Relaxed structures: Rb2TaNbO6

Shear strain was applied to Rb2TaNbO6 between [010] and [100]. The strain is the decrease of the right angle between them, in hundredths of a radian. Indices refer to the conventional cell of the ordered crystal (Imm2). On the cubic axes of the simpler crystal in which Ta and Nb aren't told apart, [010] is of the type <100> and [100] is of the type <110>. Only the atoms relaxed in the strained cells.

Rb2TaNbO6 (Imm2), +1.12% shear strain between [010] and [100], relaxed in HSE06 (VASP):
{"group": "C2", "cell": {"a": 9.807, "b": 5.844, "c": 5.811, "beta": 125.69}, "sites": [["Nb", "2b", 0, 0.2261, 0.5], ["O", "4c", 0.0002, 0.0174, 0.2594], ["O", "4c", 0.0002, 0.517, 0.7588], ["O", "4c", 0.2497, 0.2656, 0.7497], ["Rb", "4c", 0.25, 0.2461, 0.25], ["Ta", "2a", 0, 0.7276, 0]]}

Rb2TaNbO6 (Imm2), +1.12% shear strain between [010] and [100], relaxed in PBEsol (VASP):
{"group": "C2", "cell": {"a": 9.807, "b": 5.757, "c": 5.744, "beta": 125.21}, "sites": [["Nb", "2b", 0, 0.2344, 0.5], ["O", "4c", 0.0001, 0.0133, 0.2541], ["O", "4c", 0.0001, 0.5133, 0.7539], ["O", "4c", 0.2498, 0.2624, 0.7498], ["Rb", "4c", 0.25, 0.2491, 0.25], ["Ta", "2a", 0, 0.7355, 0]]}

Rb2TaNbO6 (Imm2), +1.12% shear strain between [010] and [100], relaxed in r2SCAN (VASP):
{"group": "C2", "cell": {"a": 9.839, "b": 5.825, "c": 5.8, "beta": 125.48}, "sites": [["Nb", "2b", 0, 0.2292, 0.5], ["O", "4c", 0.0002, 0.0157, 0.2569], ["O", "4c", 0.0002, 0.5158, 0.757], ["O", "4c", 0.25, 0.7643, 0.25], ["Rb", "4c", 0.25, 0.2475, 0.25], ["Ta", "2a", 0, 0.7304, 0]]}

Rb2TaNbO6 (Imm2), +2.25% shear strain between [010] and [100], relaxed in HSE06 (VASP):
{"group": "C2", "cell": {"a": 9.754, "b": 5.844, "c": 5.811, "beta": 125.26}, "sites": [["Nb", "2b", 0, 0.2261, 0.5], ["O", "4c", 0.0004, 0.0174, 0.2597], ["O", "4c", 0.0005, 0.517, 0.7591], ["O", "4c", 0.2497, 0.2656, 0.7497], ["Rb", "4c", 0.25, 0.2462, 0.2501], ["Ta", "2a", 0, 0.7276, 0]]}

Rb2TaNbO6 (Imm2), +2.25% shear strain between [010] and [100], relaxed in PBEsol (VASP):
{"group": "C2", "cell": {"a": 9.754, "b": 5.757, "c": 5.745, "beta": 124.78}, "sites": [["Nb", "2a", 0, 0.7344, 0], ["O", "4c", 0.0002, 0.5134, 0.7543], ["O", "4c", 0.0003, 0.0133, 0.2541], ["O", "4c", 0.2498, 0.7623, 0.2498], ["Rb", "4c", 0.25, 0.7491, 0.7501], ["Ta", "2b", 0, 0.2355, 0.5]]}

Rb2TaNbO6 (Imm2), +2.25% shear strain between [010] and [100], relaxed in r2SCAN (VASP):
{"group": "C2", "cell": {"a": 9.786, "b": 5.825, "c": 5.801, "beta": 125.05}, "sites": [["Nb", "2b", 0, 0.2292, 0.5], ["O", "4c", 0.0003, 0.0157, 0.2571], ["O", "4c", 0.0004, 0.5158, 0.7572], ["O", "4c", 0.25, 0.7643, 0.25], ["Rb", "4c", 0.25, 0.2475, 0.2501], ["Ta", "2a", 0, 0.7303, 0]]}

Rb2TaNbO6 (Imm2), +3.38% shear strain between [010] and [100], relaxed in HSE06 (VASP):
{"group": "C2", "cell": {"a": 9.701, "b": 5.844, "c": 5.811, "beta": 124.84}, "sites": [["Nb", "2b", 0, 0.2261, 0.5], ["O", "4c", 0.0006, 0.0174, 0.2599], ["O", "4c", 0.0007, 0.517, 0.7593], ["O", "4c", 0.2497, 0.2656, 0.7497], ["Rb", "4c", 0.25, 0.2463, 0.2501], ["Ta", "2a", 0, 0.7275, 0]]}

Rb2TaNbO6 (Imm2), +3.38% shear strain between [010] and [100], relaxed in PBEsol (VASP):
{"group": "C2", "cell": {"a": 9.701, "b": 5.757, "c": 5.745, "beta": 124.35}, "sites": [["Nb", "2a", 0, 0.7343, 0], ["O", "4c", 0.0003, 0.5133, 0.7544], ["O", "4c", 0.0004, 0.0133, 0.2543], ["O", "4c", 0.2498, 0.7623, 0.2498], ["Rb", "4c", 0.25, 0.7492, 0.7501], ["Ta", "2b", 0, 0.2354, 0.5]]}

Rb2TaNbO6 (Imm2), +3.38% shear strain between [010] and [100], relaxed in r2SCAN (VASP):
{"group": "C2", "cell": {"a": 9.733, "b": 5.825, "c": 5.801, "beta": 124.62}, "sites": [["Nb", "2a", 0, 0.7291, 0], ["O", "4c", 0.0005, 0.5156, 0.7573], ["O", "4c", 0.0006, 0.0158, 0.2574], ["O", "4c", 0.25, 0.2643, 0.7499], ["Rb", "4c", 0.25, 0.7475, 0.7502], ["Ta", "2b", 0, 0.2303, 0.5]]}
